Orthorhombic Sc4As2PS from first principles

Sc4As2PS was built from Sc4As3S (Cmmm) by replacing 33.3% of the As by P in an ordered pattern.

Method
Our DFT code relaxed the cell in r2SCAN, with our DFT code's soft PAW datasets, plane waves to 500 eV, Gaussian smearing of 0.1 eV. That geometry also served for the hybrid HSE06 (our DFT code). A copy was also relaxed with PBEsol (our DFT code) and the machine-learned potential PET-OMAD-S.

Computing times, on virtual CPUs of a shared AMD EPYC server
Method | k-points | One run
r2SCAN (our DFT code) | 6×6×6 | 2.7 min on 1 CPU
r2SCAN (VASP) | 6×6×6 | not given
PBEsol (our DFT code) | 6×6×6 | 1.8 min on 1 CPU
HSE06 (our DFT code) | 6×6×6 | 1.8 min on 16 CPUs
PET-OMAD-S | n/a | under 1 s on 1 CPU
One run is the wall time to compute the 16-atom cell from scratch, at fixed geometry with those k-points, plus any analysis of its bands, orbitals and charges, which differs between methods.

The formation energy's elemental references include orthorhombic P and the S8 molecule. HSE06 tends to make a metal's bands too wide and its moments too large, so a GGA is often nearer to measurement. The density of states is a broadened average over interpolated bands, and can be 20% or more from the value at the Fermi level itself.

Properties
Property | r2SCAN | HSE06 | PBEsol | PET-OMAD-S
Formation energy (eV/atom) | −1.805 | n/a | −1.630 | −1.636
Volume per atom (Å³) | 19.38 | n/a | 18.69 | 18.73
Bulk modulus (GPa) | n/a | n/a | n/a | 90
Density of states within 0.4 eV of E_F (states/eV per atom) | 0.25 | 0.21 | 0.26 | n/a

It has no band gap in r2SCAN, and the states at the Fermi level are mainly Sc d. It has none in HSE06 either.

Stability
At 0 K, PBEsol finds no imaginary vibration at the zone centre. Its r2SCAN energy of mixing from Sc4As3S and Sc4P3S in the Cmmm structure is +7 meV/atom.

Structure
data_Sc4As2PS
_symmetry_space_group_name_H-M 'Imma'
_symmetry_Int_Tables_number 74
_cell_length_a 7.6
_cell_length_b 10.74
_cell_length_c 7.599
_cell_angle_alpha 90
_cell_angle_beta 90
_cell_angle_gamma 90
loop_
_atom_site_label
_atom_site_fract_x
_atom_site_fract_y
_atom_site_fract_z
S1 0.25 0.25 0.75
Sc1 0 0.25 0.5
Sc2 0 0.25 0
Sc3 0.25 0.0004 0.75
As1 0.25 0.25 0.25
P1 0 0 0.5
As2 0 0 0